Relaxed structures: ZrPtS2Se2

Biaxial strain was applied to a sheet of ZrPtS2Se2 in its plane. Positive strain is tensile. Only the atoms relaxed in the strained cells.

A sheet of ZrPtS2Se2, relaxed in PBE (VASP):
6
Lattice="3.6882 0 0 0 6.0937 0 0 0 16.2536" pbc="T T F"
Se 0 4.05 6.509
Se 1.844 0.84 6.843
Pt 0 5.961 8.249
Zr 1.844 3.286 8.287
S 0 1.935 9.52
S 1.844 5.256 9.76

A sheet of ZrPtS2Se2, +0.8% biaxial strain in its plane, relaxed in PBE (VASP):
6
Lattice="3.7175 0 0 0 6.1431 0 0 0 16.2536" pbc="T T F"
Se 0 4.086 6.525
Se 1.859 0.844 6.854
Pt 0 6.014 8.247
Zr 1.859 3.309 8.291
S 0 1.948 9.505
S 1.859 5.299 9.744

A sheet of ZrPtS2Se2, +1.6% biaxial strain in its plane, relaxed in PBE (VASP):
6
Lattice="3.747 0 0 0 6.1918 0 0 0 16.2536" pbc="T T F"
Se 0 4.122 6.543
Se 1.873 0.848 6.864
Pt 0 6.068 8.245
Zr 1.873 3.33 8.297
S 0 1.962 9.493
S 1.873 5.342 9.725

A sheet of ZrPtS2Se2, +3.2% biaxial strain in its plane, relaxed in PBE (VASP):
6
Lattice="3.806 0 0 0 6.2893 0 0 0 16.2536" pbc="T T F"
Se 0 4.193 6.579
Se 1.903 0.857 6.881
Pt 0 6.177 8.24
Zr 1.903 3.369 8.311
S 0 1.989 9.468
S 1.903 5.428 9.688
